Relaxed structures from a DFT study of H on Si's site in MoSi2 (P6222)

They can include metastable forms and reference structures, such as a clean host or a free molecule. Learned potentials proposed many of the starting structures, and made any amorphous part.

A periodic cell (HMo24Si47, charge -3), relaxed in r2SCAN:
72
Lattice="0 -7.9397 -6.5772 0 -7.9397 6.5772 -9.1679 0 -6.5772" pbc="T T T"
Si -8.039 -8.569 -10.989
Mo -8.011 -9.933 -8.777
Si -5.708 -8.608 -8.759
Si -8.053 -7.313 -8.763
Mo -5.719 -5.969 -8.752
Si -7.991 -4.639 -8.759
Si -6.974 -13.309 -6.572
Mo -9.161 -11.899 -6.581
Mo -4.586 -11.928 -6.56
Si -6.866 -10.635 -6.566
Si -4.58 -9.257 -6.563
Mo -6.879 -7.959 -6.562
Mo -2.36 -7.987 -6.557
Si -4.578 -6.658 -6.572
Si -9.158 -6.648 -6.57
Si -6.885 -5.29 -6.566
Mo -4.579 -3.984 -6.566
Si -6.868 -2.686 -6.571
Si -1.045 -7.263 -4.545
Si -5.718 -15.235 -4.37
Si -5.76 -12.583 -4.39
Si -8.009 -11.275 -4.378
Si -3.421 -11.277 -4.38
Mo -1.137 -9.96 -4.391
Mo -5.738 -9.937 -4.373
Si -3.44 -8.598 -4.366
Si -5.718 -7.301 -4.371
Mo -8.013 -5.976 -4.369
Mo -3.454 -5.966 -4.384
Si -1.132 -4.673 -4.389
Si -5.74 -4.635 -4.373
Si -8.007 -3.319 -4.393
Si -3.41 -3.345 -4.38
Mo -5.718 -2.006 -4.374
Mo -8.006 -13.895 -4.317
Si -8.035 -8.585 -4.33
Si -3.465 -15.245 -2.185
Mo -1.147 -13.898 -2.203
Si -3.405 -12.574 -2.17
Si -5.755 -11.277 -2.186
Si -1.166 -11.264 -2.19
Mo -8.034 -9.961 -2.18
Mo -3.433 -9.937 -2.195
Si -5.714 -8.601 -2.189
Si -1.124 -8.578 -2.237
Si -3.456 -7.3 -2.185
Mo -5.72 -5.965 -2.183
Mo -1.158 -5.979 -2.188
Si -7.98 -4.614 -2.204
Si -3.418 -4.644 -2.185
Si -5.75 -3.332 -2.181
Si -1.162 -3.34 -2.185
Mo -3.44 -2.012 -2.196
Si -8.11 -7.291 -2.036
H -0.211 -13.642 -0.619
Si -2.246 -13.288 0.023
Si -2.283 -10.635 0.003
Si -4.596 -9.257 -0.002
Si -0.006 -9.25 -0.005
Mo -6.806 -7.992 0.003
Mo -2.284 -7.958 0.015
Si -4.577 -6.653 0.013
Si -2.295 -5.289 0.004
Mo -0.001 -4.008 0.014
Si -2.274 -2.687 -0.003
Si -0.003 -1.154 0.011
Mo -1.146 -9.943 2.197
Si -3.451 -8.61 2.197
Si -1.12 -7.313 2.206
Mo -3.434 -5.969 2.197
Si -1.161 -4.638 2.209
Si -1.118 -8.588 4.431

A periodic cell (HMo24Si47, charge -3), relaxed in r2SCAN:
72
Lattice="0 -7.9397 -6.5772 0 -7.9397 6.5772 -9.1679 0 -6.5772" pbc="T T T"
Si -8.076 -8.538 -10.994
Mo -8.038 -9.9 -8.817
Si -5.735 -8.577 -8.787
Si -8.082 -7.28 -8.788
Mo -5.746 -5.929 -8.775
Si -8.016 -4.597 -8.785
Si -7.018 -13.229 -6.59
Mo -4.621 -11.89 -6.598
Si -6.897 -10.589 -6.598
Si -4.609 -9.218 -6.594
Mo -2.381 -7.96 -6.584
Mo -6.906 -7.926 -6.595
Si -4.587 -6.612 -6.604
Si -6.909 -5.25 -6.601
Si -6.893 -2.657 -6.595
Si -1.077 -7.216 -4.57
Si -5.749 -15.197 -4.388
Si -5.787 -12.545 -4.419
Si -8.035 -11.225 -4.399
Si -3.46 -11.242 -4.401
Mo -5.761 -9.897 -4.404
Mo -1.175 -9.922 -4.408
Si -8.066 -8.56 -4.39
Si -3.47 -8.563 -4.393
Si -5.743 -7.262 -4.41
Mo -8.04 -5.934 -4.427
Mo -3.482 -5.927 -4.409
Si -5.767 -4.603 -4.405
Si -1.156 -4.62 -4.419
Si -8.035 -3.304 -4.403
Si -3.439 -3.305 -4.411
Mo -5.755 -1.962 -4.418
Mo -8.028 -13.855 -4.342
Mo -1.189 -13.858 -2.281
Si -1.153 -8.543 -2.259
Si -3.483 -15.2 -2.217
Si -3.422 -12.553 -2.18
Si -5.775 -11.24 -2.215
Si -1.198 -11.236 -2.212
Mo -8.042 -9.903 -2.2
Mo -3.473 -9.897 -2.219
Si -5.749 -8.567 -2.213
Si -3.49 -7.263 -2.219
Si -8.126 -7.231 -2.17
Mo -5.775 -5.943 -2.204
Mo -1.187 -5.942 -2.215
Si -8.069 -4.631 -2.188
Si -3.448 -4.599 -2.214
Si -5.799 -3.302 -2.213
Si -1.203 -3.299 -2.213
Mo -3.482 -1.975 -2.224
H -8.451 -7.156 -0.385
Si -2.171 -13.286 -0.001
Mo -4.603 -11.886 -0.017
Mo -0.024 -11.807 -0.014
Si -2.306 -10.603 -0.02
Si -4.603 -9.231 -0.025
Si -0.04 -9.245 -0.032
Mo -6.893 -7.928 -0.007
Mo -2.316 -7.925 -0.016
Si -4.611 -6.62 -0.021
Si -0.021 -6.626 -0.025
Si -2.328 -5.253 -0.025
Mo -0.033 -3.954 -0.02
Si -2.321 -2.653 -0.028
Si -0.051 -1.221 -0.003
Mo -1.182 -9.89 2.2
Si -3.482 -8.57 2.177
Si -1.154 -7.282 2.172
Mo -3.483 -5.932 2.154
Si -1.206 -4.596 2.17
Si -1.13 -8.529 4.412

A periodic cell (HMo24Si47, charge -3), relaxed in r2SCAN:
72
Lattice="0 -7.9397 -6.5772 0 -7.9397 6.5772 -9.1679 0 -6.5772" pbc="T T T"
Si -8.041 -8.552 -10.978
Mo -8.004 -9.915 -8.776
Si -8.05 -7.301 -8.751
Si -5.709 -8.598 -8.746
Mo -5.719 -5.957 -8.741
Si -7.99 -4.624 -8.747
H -9.136 -14.35 -7.5
Si -6.998 -13.292 -6.564
Si -6.869 -10.62 -6.556
Si -9.156 -6.64 -6.559
Si -4.571 -6.64 -6.557
Si -6.883 -5.276 -6.553
Mo -9.165 -3.987 -6.554
Mo -4.575 -3.974 -6.555
Si -6.864 -2.672 -6.559
Mo -4.587 -11.916 -6.547
Si -4.581 -9.244 -6.55
Mo -2.359 -7.982 -6.543
Mo -6.878 -7.944 -6.547
Si -1.043 -7.244 -4.537
Si -5.717 -15.224 -4.357
Si -5.763 -12.57 -4.381
Si -8.007 -11.258 -4.363
Si -3.422 -11.267 -4.365
Mo -1.137 -9.95 -4.374
Mo -5.734 -9.922 -4.36
Si -3.437 -8.585 -4.351
Si -5.715 -7.29 -4.359
Mo -3.452 -5.952 -4.371
Si -1.123 -4.653 -4.385
Si -5.738 -4.624 -4.36
Si -8.001 -3.31 -4.377
Si -3.409 -3.333 -4.367
Mo -5.715 -1.997 -4.362
Mo -8.006 -13.878 -4.305
Si -8.045 -8.58 -4.338
Mo -8.019 -5.964 -4.349
Si -3.468 -15.232 -2.165
Mo -1.143 -13.892 -2.174
Si -3.402 -12.57 -2.151
Si -5.753 -11.265 -2.175
Si -1.167 -11.241 -2.175
Mo -8.036 -9.934 -2.17
Mo -3.433 -9.926 -2.182
Si -5.702 -8.595 -2.173
Si -1.119 -8.563 -2.223
Si -3.454 -7.287 -2.172
Mo -5.727 -5.957 -2.168
Mo -1.157 -5.966 -2.176
Si -7.992 -4.595 -2.175
Si -3.419 -4.633 -2.173
Si -5.752 -3.32 -2.169
Si -1.169 -3.331 -2.174
Mo -3.445 -2 -2.18
Si -8.072 -7.287 -2.055
Si -2.203 -13.279 0.042
Mo 0.001 -11.835 0.007
Si -2.284 -10.619 0.019
Si -0.008 -9.265 0.008
Si -4.593 -9.245 0.015
Mo -6.8 -7.983 0.018
Mo -2.283 -7.948 0.025
Si -4.578 -6.641 0.026
Si -2.295 -5.276 0.016
Si -2.278 -2.675 0.013
Si -0.004 -1.165 0.03
Mo -1.154 -9.922 2.226
Si -3.452 -8.598 2.213
Si -1.126 -7.298 2.213
Mo -3.432 -5.96 2.209
Si -1.152 -4.623 2.218
Si -1.135 -8.593 4.436

A periodic cell (HMo54Si107, charge -3), relaxed in r2SCAN:
162
Lattice="0 0 13.1544 13.7519 0 0 6.876 11.9095 0" pbc="T T T"
Mo 6.877 0.004 0
Si 4.578 1.313 0.009
Si 2.199 2.591 0
Si 11.514 2.606 0.019
Si 6.876 2.675 0.001
Mo 4.583 3.972 0.004
Si 6.876 5.279 0.001
Si 16.048 5.26 0.004
Si 4.588 6.644 0
Si 9.17 6.643 0.001
Mo 6.879 7.93 -0.001
Mo 11.464 7.942 0
Mo 16.047 7.943 -0.001
Si 13.755 9.248 0.001
Si 9.16 9.251 0.006
Si 16.057 10.616 0.008
Si 6.88 10.768 0.002
Mo 18.268 11.885 0.003
Si 12.714 0.694 2.022
Si 3.455 0.664 2.201
Si 8.047 0.654 2.188
Mo 5.742 1.992 2.197
Mo 10.3 1.996 2.195
Si 3.408 3.316 2.175
Si 8.012 3.322 2.192
Si 12.624 3.283 2.174
Si 5.751 4.622 2.192
Si 10.347 4.614 2.189
Si 14.92 4.615 2.189
Mo 3.444 5.963 2.194
Mo 8.03 5.957 2.198
Mo 12.613 5.955 2.191
Si 5.721 7.298 2.19
Si 10.298 7.295 2.192
Si 14.885 7.292 2.19
Si 8.04 8.608 2.185
Si 12.627 8.594 2.192
Si 17.221 8.599 2.183
Mo 5.744 9.913 2.188
Mo 10.327 9.922 2.206
Mo 14.897 9.927 2.196
Si 7.999 11.302 2.157
Si 12.587 11.264 2.19
Si 17.188 11.275 2.2
Mo 1.169 2.006 2.257
Si 19.507 11.295 4.333
Si 1.122 0.646 4.385
Si 5.714 0.657 4.388
Si 10.306 0.66 4.378
Mo 3.458 1.996 4.403
Mo 8.023 1.99 4.393
Mo 12.602 1.985 4.388
Si 5.752 3.325 4.387
Si 10.342 3.322 4.382
Si 14.935 3.323 4.387
Si 3.425 4.622 4.378
Si 8.006 4.624 4.384
Si 12.592 4.611 4.372
Mo 5.735 5.962 4.384
Mo 10.32 5.96 4.385
Mo 14.904 5.962 4.386
Si 8.047 7.301 4.379
Si 12.629 7.291 4.382
Si 17.217 7.299 4.38
Si 5.718 8.605 4.381
Si 10.294 8.597 4.385
Si 14.883 8.595 4.382
Mo 8.028 9.933 4.384
Mo 12.611 9.93 4.39
Mo 17.195 9.932 4.381
Si 10.336 11.269 4.384
Si 14.922 11.266 4.384
Mo 2.296 0.005 6.582
Mo 6.881 0.005 6.579
Mo 11.464 0.004 6.578
Si 4.587 1.302 6.583
Si 9.175 1.303 6.575
Si 13.757 1.304 6.579
Si 2.293 2.675 6.583
Si 6.88 2.678 6.578
Si 11.468 2.674 6.574
Mo 4.59 3.981 6.583
Mo 9.173 3.978 6.576
Mo 13.756 3.978 6.578
Si 6.88 5.279 6.577
Si 11.466 5.274 6.573
Si 16.051 5.277 6.575
Si 4.591 6.648 6.577
Si 9.171 6.647 6.576
Si 13.756 6.645 6.575
Mo 6.881 7.949 6.578
Mo 11.463 7.946 6.577
Mo 16.05 7.948 6.576
Si 13.756 9.246 6.576
Si 9.169 9.253 6.579
Si 18.345 9.254 6.575
Si 6.879 10.624 6.576
Si 11.462 10.616 6.578
Si 16.051 10.617 6.576
Si 3.455 0.661 8.78
Si 8.045 0.656 8.77
Si 12.637 0.651 8.777
Mo 1.154 1.99 8.775
Mo 5.736 1.991 8.765
Mo 10.312 1.995 8.767
Si 3.421 3.328 8.773
Si 8.006 3.328 8.77
Si 12.585 3.324 8.774
Si 5.755 4.627 8.771
Si 10.337 4.624 8.773
Si 14.923 4.627 8.766
Mo 3.444 5.964 8.765
Mo 8.025 5.962 8.77
Mo 12.609 5.964 8.767
Si 5.713 7.302 8.774
Si 10.296 7.299 8.772
Si 14.883 7.3 8.767
Si 8.043 8.604 8.773
Si 12.628 8.598 8.77
Si 17.219 8.599 8.768
Mo 10.319 9.931 8.774
Mo 14.901 9.932 8.764
Mo 19.484 9.936 8.774
Si 8.004 11.292 8.815
Si 12.59 11.268 8.772
Si 17.177 11.268 8.771
Mo 12.607 2.01 10.939
Mo 17.183 9.923 10.949
Si 5.708 0.657 10.969
Si 10.292 0.655 10.959
Mo 3.451 2.001 10.96
Mo 8.015 1.993 10.957
Si 5.743 3.322 10.964
Si 10.347 3.326 10.98
Si 14.932 3.341 10.951
Si 3.422 4.627 10.967
Si 8.003 4.624 10.964
Si 12.587 4.628 10.959
Mo 5.729 5.958 10.956
Mo 10.315 5.963 10.959
Mo 14.907 5.969 10.952
Si 8.039 7.299 10.964
Si 12.628 7.299 10.961
Si 17.213 7.298 10.961
Si 5.719 8.606 10.969
Si 10.291 8.598 10.971
Si 14.885 8.599 10.96
Mo 8.015 9.913 10.964
Mo 12.613 9.929 10.959
Si 10.328 11.273 10.957
Si 14.919 11.264 10.967
Si 19.514 11.294 11.003
Si 1.067 0.673 11.104
H 13.518 2.188 12.597
Si 9.168 1.31 13.149
Mo 9.17 3.974 13.15
Mo 13.755 4.004 13.138
Si 13.755 6.644 13.147
Si 18.351 9.251 13.148
Si 11.45 10.617 13.15
Mo 9.236 11.881 13.147
Si 11.462 5.259 13.153

A periodic cell (HMo54Si107, charge -3), relaxed in r2SCAN:
162
Lattice="0 0 13.1544 13.7519 0 0 6.876 11.9095 0" pbc="T T T"
Mo 6.874 0 0.001
Si 4.578 1.306 0.011
Si 2.194 2.633 0.013
Si 11.617 2.567 0.022
Si 6.879 2.667 0.004
Mo 4.583 3.97 0.004
Mo 13.758 4.043 0.003
Si 11.465 5.249 0.002
Si 6.883 5.268 0.002
Si 16.046 5.266 0.005
Si 4.586 6.636 0.003
Si 9.171 6.634 0.004
Si 13.752 6.609 0.003
Mo 6.877 7.935 0.001
Mo 11.462 7.938 0.003
Mo 16.044 7.937 0.002
Si 9.165 9.239 0.009
Si 13.759 9.234 0.002
Si 11.474 10.601 0.002
Si 16.056 10.614 0.008
Si 6.859 10.666 0.019
Mo 9.185 11.898 0.011
Mo 18.275 11.87 0.007
Si 12.707 0.702 2.024
Si 3.449 0.66 2.211
Si 8.05 0.65 2.183
Mo 5.733 1.986 2.196
Mo 10.304 1.99 2.193
Si 3.412 3.318 2.182
Si 8.016 3.319 2.191
Si 12.627 3.296 2.174
Si 5.75 4.618 2.194
Si 10.348 4.609 2.188
Si 14.921 4.62 2.198
Mo 3.446 5.961 2.198
Mo 8.024 5.955 2.196
Mo 12.597 5.964 2.216
Si 5.717 7.294 2.195
Si 10.299 7.289 2.196
Si 14.877 7.29 2.191
Si 8.037 8.596 2.193
Si 12.625 8.587 2.196
Si 17.213 8.59 2.191
Mo 5.737 9.905 2.196
Mo 10.319 9.928 2.195
Mo 14.893 9.925 2.197
Si 7.99 11.293 2.184
Si 12.59 11.265 2.196
Si 17.187 11.27 2.202
Mo 1.174 2.004 2.26
Si 19.503 11.293 4.334
Si 1.121 0.644 4.391
Si 5.713 0.653 4.391
Si 10.303 0.656 4.377
Mo 3.461 1.995 4.409
Mo 8.022 1.985 4.391
Mo 12.603 1.981 4.392
Si 5.752 3.322 4.389
Si 10.341 3.321 4.381
Si 14.935 3.323 4.388
Si 3.425 4.621 4.385
Si 8.006 4.619 4.384
Si 12.587 4.606 4.378
Mo 5.736 5.957 4.391
Mo 10.315 5.958 4.392
Mo 14.907 5.962 4.394
Si 8.046 7.294 4.385
Si 12.629 7.293 4.39
Si 17.215 7.295 4.386
Si 5.714 8.595 4.387
Si 10.294 8.592 4.387
Si 14.883 8.591 4.385
Mo 8.028 9.925 4.386
Mo 12.609 9.928 4.392
Mo 17.192 9.927 4.386
Si 10.336 11.264 4.387
Si 14.921 11.265 4.384
Mo 6.877 0 6.581
Si 4.588 1.3 6.586
Si 9.171 1.299 6.574
Si 13.753 1.298 6.577
Si 2.294 2.675 6.579
Si 6.878 2.672 6.582
Si 11.463 2.671 6.574
Mo 4.59 3.977 6.585
Mo 9.167 3.976 6.575
Mo 13.754 3.974 6.578
Si 6.88 5.273 6.581
Si 11.462 5.271 6.577
Si 16.046 5.272 6.585
Si 4.588 6.641 6.582
Si 9.168 6.64 6.579
Si 13.753 6.638 6.58
Mo 6.879 7.945 6.581
Mo 11.461 7.944 6.579
Mo 16.049 7.945 6.581
Si 9.168 9.246 6.581
Si 13.755 9.242 6.58
Si 18.342 9.249 6.581
Si 6.872 10.613 6.569
Si 11.461 10.61 6.58
Si 16.048 10.611 6.58
Mo 9.173 11.906 6.577
Mo 18.339 11.906 6.578
Si 12.633 0.639 8.771
Si 3.451 0.653 8.776
Si 8.044 0.652 8.771
Mo 1.159 1.984 8.752
Mo 5.727 1.987 8.773
Mo 10.299 1.992 8.755
Si 3.418 3.319 8.775
Si 8.007 3.322 8.773
Si 12.573 3.324 8.767
Si 5.75 4.621 8.776
Si 10.332 4.615 8.781
Si 14.92 4.604 8.784
Mo 3.442 5.956 8.769
Mo 8.021 5.958 8.771
Mo 12.603 5.961 8.768
Si 5.713 7.295 8.778
Si 10.296 7.292 8.773
Si 14.88 7.293 8.769
Si 8.041 8.595 8.777
Si 12.626 8.589 8.774
Si 17.215 8.59 8.773
Mo 5.736 9.929 8.78
Mo 10.316 9.926 8.771
Mo 14.894 9.929 8.768
Si 8.006 11.27 8.785
Si 12.588 11.262 8.775
Si 17.174 11.266 8.775
Mo 12.595 2.002 10.895
Mo 14.911 5.963 10.944
Si 5.706 0.65 10.97
Si 1.08 0.681 11.004
Si 10.305 0.656 10.955
Mo 3.429 1.978 10.975
Mo 8.016 1.987 10.962
Si 5.746 3.322 10.971
Si 10.359 3.309 10.995
Si 14.88 3.286 10.993
Si 3.405 4.608 10.97
Si 8.009 4.615 10.966
Si 12.589 4.616 10.963
Mo 5.732 5.954 10.965
Mo 10.312 5.961 10.963
Si 8.041 7.293 10.969
Si 12.631 7.287 10.97
Si 17.211 7.289 10.963
Si 5.714 8.6 10.971
Si 10.295 8.588 10.968
Si 14.884 8.586 10.961
Mo 8.033 9.924 10.974
Mo 12.608 9.925 10.965
Mo 17.183 9.916 10.951
Si 10.323 11.261 10.965
Si 14.922 11.263 10.969
Si 19.527 11.303 11.008
H 0.749 0.759 12.756
Si 9.186 1.313 13.146
Mo 9.172 3.97 13.151
Si 18.335 9.24 13.153

A periodic cell (HMo24Si47, charge -3), relaxed in r2SCAN:
72
Lattice="0 -7.9397 -6.5772 0 -7.9397 6.5772 -9.1679 0 -6.5772" pbc="T T T"
Si -8.047 -8.598 -10.972
Mo -8.02 -9.928 -8.792
Si -5.717 -8.604 -8.768
Si -8.056 -7.303 -8.776
Mo -5.748 -5.963 -8.77
Si -8.014 -4.623 -8.761
Si -6.961 -13.218 -6.596
Mo -4.595 -11.911 -6.572
Si -6.877 -10.604 -6.578
Si -4.591 -9.245 -6.571
Mo -6.889 -7.951 -6.57
Mo -2.367 -7.985 -6.561
Si -4.575 -6.64 -6.584
Si -6.892 -5.28 -6.574
Mo -4.588 -3.981 -6.574
Si -6.873 -2.681 -6.578
H -8.23 -14.706 -6.073
Si -1.083 -7.251 -4.529
Si -5.728 -15.231 -4.385
Mo -8.025 -13.906 -4.392
Si -5.763 -12.575 -4.397
Si -3.438 -11.27 -4.379
Si -8.019 -11.249 -4.38
Mo -5.746 -9.929 -4.379
Mo -1.148 -9.942 -4.386
Si -3.456 -8.593 -4.372
Si -5.729 -7.29 -4.383
Mo -8.023 -5.967 -4.392
Mo -3.459 -5.958 -4.385
Si -5.747 -4.635 -4.379
Si -1.145 -4.644 -4.404
Si -8.014 -3.335 -4.382
Si -3.422 -3.334 -4.388
Mo -5.732 -2 -4.386
Si -8.051 -8.571 -4.34
Mo -1.174 -13.881 -2.256
Si -3.468 -15.23 -2.196
Si -3.405 -12.577 -2.161
Si -5.762 -11.27 -2.191
Si -1.182 -11.259 -2.189
Mo -8.04 -9.948 -2.188
Mo -3.452 -9.928 -2.197
Si -5.736 -8.593 -2.192
Si -1.129 -8.572 -2.231
Si -3.474 -7.295 -2.194
Mo -5.74 -5.96 -2.18
Mo -1.154 -5.962 -2.199
Si -8.056 -4.659 -2.17
Si -3.431 -4.627 -2.193
Si -5.776 -3.329 -2.191
Si -1.182 -3.322 -2.192
Mo -3.46 -2.001 -2.202
Si -8.134 -7.252 -2.061
Si -2.16 -13.31 0.018
Mo 0 -11.828 0.012
Si -2.291 -10.627 0.001
Si -4.6 -9.251 -0.004
Si -0.016 -9.268 -0.001
Mo -6.851 -7.972 0.001
Mo -2.297 -7.947 0.002
Si 0 -6.651 0
Si -4.589 -6.646 0
Si -2.305 -5.277 -0.006
Mo -0.013 -3.981 0.008
Si -2.294 -2.674 -0.004
Si -0.025 -1.215 -0.003
Mo -1.17 -9.917 2.216
Si -3.461 -8.601 2.196
Si -1.134 -7.308 2.194
Mo -3.461 -5.958 2.179
Si -1.186 -4.624 2.195
Si -1.123 -8.559 4.428

A periodic cell (HMo24Si47, charge -3), relaxed in HSE06:
72
Lattice="0 -7.9397 -6.5772 0 -7.9397 6.5772 -9.1679 0 -6.5772" pbc="T T T"
Si -8.038 -8.571 -10.989
Mo -8.01 -9.934 -8.776
Si -5.709 -8.608 -8.759
Si -8.053 -7.313 -8.763
Mo -5.718 -5.969 -8.751
Si -7.991 -4.639 -8.759
Si -6.981 -13.312 -6.571
Mo -9.161 -11.899 -6.583
Mo -4.587 -11.927 -6.561
Si -6.867 -10.634 -6.565
Si -4.579 -9.257 -6.562
Mo -6.879 -7.958 -6.563
Mo -2.36 -7.988 -6.561
Si -4.577 -6.656 -6.572
Si -9.158 -6.647 -6.569
Si -6.885 -5.29 -6.565
Mo -4.577 -3.983 -6.568
Si -6.87 -2.684 -6.57
Si -1.042 -7.262 -4.552
Si -5.719 -15.234 -4.37
Si -5.761 -12.582 -4.391
Si -8.011 -11.273 -4.378
Si -3.422 -11.276 -4.381
Mo -1.136 -9.959 -4.39
Mo -5.738 -9.935 -4.371
Si -3.439 -8.596 -4.368
Si -5.719 -7.298 -4.371
Mo -8.012 -5.975 -4.368
Mo -3.454 -5.964 -4.386
Si -1.131 -4.672 -4.388
Si -5.739 -4.635 -4.374
Si -8.009 -3.318 -4.393
Si -3.411 -3.344 -4.381
Mo -5.718 -2.006 -4.373
Mo -8.007 -13.895 -4.314
Si -8.036 -8.585 -4.329
Si -3.465 -15.245 -2.188
Mo -1.146 -13.898 -2.206
Si -3.406 -12.574 -2.171
Si -5.756 -11.277 -2.186
Si -1.167 -11.264 -2.191
Mo -8.036 -9.961 -2.181
Mo -3.434 -9.936 -2.194
Si -5.715 -8.599 -2.19
Si -1.124 -8.578 -2.239
Si -3.456 -7.299 -2.187
Mo -5.72 -5.963 -2.181
Mo -1.161 -5.98 -2.188
Si -7.982 -4.614 -2.204
Si -3.42 -4.644 -2.186
Si -5.75 -3.332 -2.181
Si -1.162 -3.339 -2.187
Mo -3.443 -2.012 -2.195
Si -8.114 -7.291 -2.034
H -0.177 -13.677 -0.585
Si -2.24 -13.291 0.022
Si -2.283 -10.635 0.003
Si -4.597 -9.256 -0.002
Si -0.006 -9.252 -0.005
Mo -6.804 -7.992 0.002
Mo -2.283 -7.959 0.012
Si -4.579 -6.652 0.013
Si -2.295 -5.289 0.004
Mo 0 -4.007 0.012
Si -2.273 -2.686 -0.002
Si -0.002 -1.154 0.011
Mo -1.148 -9.941 2.196
Si -3.452 -8.61 2.196
Si -1.122 -7.312 2.204
Mo -3.439 -5.968 2.195
Si -1.163 -4.638 2.208
Si -1.12 -8.59 4.429

A periodic cell (HMo24Si47, charge -2, net moment 1 μB), relaxed in HSE06:
72
Lattice="0 -7.9397 -6.5772 0 -7.9397 6.5772 -9.1679 0 -6.5772" pbc="T T T"
Si -8.037 -8.566 -10.991
Mo -8.013 -9.93 -8.779
Si -5.708 -8.599 -8.757
Si -8.057 -7.316 -8.762
Mo -5.72 -5.965 -8.759
Si -7.991 -4.63 -8.76
Si -6.988 -13.313 -6.572
Mo -9.16 -11.89 -6.585
Si -6.865 -10.628 -6.567
Si -4.576 -9.252 -6.563
Mo -6.88 -7.952 -6.566
Mo -2.36 -7.983 -6.565
Si -9.163 -6.64 -6.571
Si -4.573 -6.648 -6.575
Si -6.886 -5.29 -6.568
Mo -9.167 -4.001 -6.568
Mo -4.58 -3.983 -6.573
Si -6.869 -2.677 -6.573
Si -1.041 -7.258 -4.557
Si -5.719 -15.237 -4.371
Si -5.759 -12.574 -4.395
Si -8.013 -11.274 -4.381
Si -3.422 -11.267 -4.385
Mo -1.138 -9.958 -4.392
Mo -5.734 -9.93 -4.372
Si -3.435 -8.594 -4.368
Si -5.718 -7.299 -4.376
Mo -8.014 -5.974 -4.367
Mo -3.454 -5.959 -4.386
Si -1.134 -4.67 -4.391
Si -5.737 -4.626 -4.377
Si -8.013 -3.318 -4.396
Si -3.411 -3.335 -4.385
Mo -5.717 -2.002 -4.373
Mo -8.006 -13.895 -4.308
Si -8.034 -8.578 -4.334
Si -3.465 -15.241 -2.194
Mo -1.148 -13.892 -2.213
Si -3.402 -12.568 -2.173
Si -5.756 -11.274 -2.189
Si -1.17 -11.262 -2.193
Mo -8.035 -9.955 -2.186
Mo -3.434 -9.934 -2.193
Si -5.715 -8.589 -2.191
Si -1.125 -8.574 -2.245
Si -3.458 -7.295 -2.192
Mo -5.724 -5.96 -2.188
Mo -1.16 -5.973 -2.189
Si -7.984 -4.606 -2.205
Si -3.416 -4.637 -2.19
Si -5.753 -3.328 -2.183
Si -1.165 -3.336 -2.19
Mo -3.443 -2.011 -2.194
Si -8.117 -7.292 -2.037
H -0.177 -13.677 -0.593
Si -2.235 -13.291 0.021
Si -2.285 -10.632 0.001
Si -4.596 -9.251 -0.003
Si -0.011 -9.247 -0.007
Mo -6.808 -7.986 -0.002
Mo -2.285 -7.953 0.006
Si -4.576 -6.646 0.01
Si -2.295 -5.287 0.002
Mo -4.589 -3.987 0.01
Si -2.274 -2.682 -0.003
Si -0.007 -1.155 0.01
Mo -1.148 -9.94 2.193
Si -3.45 -8.609 2.194
Si -1.125 -7.31 2.201
Mo -3.438 -5.963 2.194
Si -1.165 -4.636 2.204
Si -1.119 -8.588 4.423

A periodic cell (HMo24Si47, charge -3), relaxed in DD-RSH-CAM:
72
Lattice="0 -7.9397 -6.5772 0 -7.9397 6.5772 -9.1679 0 -6.5772" pbc="T T T"
Si -8.037 -8.572 -10.988
Mo -8.011 -9.933 -8.776
Si -5.71 -8.609 -8.759
Si -8.052 -7.312 -8.763
Mo -5.72 -5.968 -8.752
Si -7.993 -4.64 -8.76
Si -6.981 -13.313 -6.571
Mo -9.162 -11.9 -6.582
Mo -4.587 -11.927 -6.561
Si -6.867 -10.634 -6.566
Si -4.579 -9.258 -6.562
Mo -6.878 -7.958 -6.562
Mo -2.359 -7.987 -6.561
Si -4.577 -6.655 -6.572
Si -9.158 -6.646 -6.57
Si -6.885 -5.291 -6.566
Mo -4.578 -3.984 -6.567
Si -6.869 -2.683 -6.571
Si -1.043 -7.26 -4.552
Si -5.72 -15.234 -4.37
Si -5.76 -12.583 -4.392
Si -8.013 -11.272 -4.378
Si -3.424 -11.275 -4.381
Mo -1.136 -9.959 -4.391
Mo -5.738 -9.936 -4.372
Si -3.437 -8.597 -4.368
Si -5.72 -7.298 -4.371
Mo -8.013 -5.975 -4.368
Mo -3.454 -5.964 -4.386
Si -1.13 -4.671 -4.389
Si -5.738 -4.635 -4.373
Si -8.01 -3.318 -4.393
Si -3.412 -3.343 -4.38
Mo -5.718 -2.006 -4.373
Mo -8.008 -13.895 -4.317
Si -8.034 -8.585 -4.329
Si -3.464 -15.244 -2.188
Mo -1.146 -13.898 -2.203
Si -3.406 -12.575 -2.171
Si -5.755 -11.276 -2.186
Si -1.166 -11.263 -2.191
Mo -8.036 -9.961 -2.181
Mo -3.434 -9.936 -2.194
Si -5.717 -8.6 -2.189
Si -1.125 -8.578 -2.24
Si -3.455 -7.299 -2.187
Mo -5.721 -5.964 -2.182
Mo -1.16 -5.98 -2.189
Si -7.983 -4.615 -2.204
Si -3.421 -4.645 -2.187
Si -5.749 -3.332 -2.181
Si -1.161 -3.338 -2.187
Mo -3.443 -2.012 -2.196
Si -8.113 -7.289 -2.032
H -0.174 -13.684 -0.58
Si -2.241 -13.292 0.022
Si -2.283 -10.634 0.003
Si -4.597 -9.258 -0.002
Si -0.007 -9.252 -0.005
Mo -6.805 -7.991 0.004
Mo -2.284 -7.958 0.012
Si -4.578 -6.65 0.012
Si -2.295 -5.29 0.004
Mo -0.001 -4.006 0.013
Si -2.273 -2.684 -0.002
Si -0.002 -1.154 0.011
Mo -1.148 -9.941 2.195
Si -3.45 -8.611 2.196
Si -1.123 -7.312 2.205
Mo -3.438 -5.968 2.195
Si -1.161 -4.638 2.209
Si -1.121 -8.59 4.428
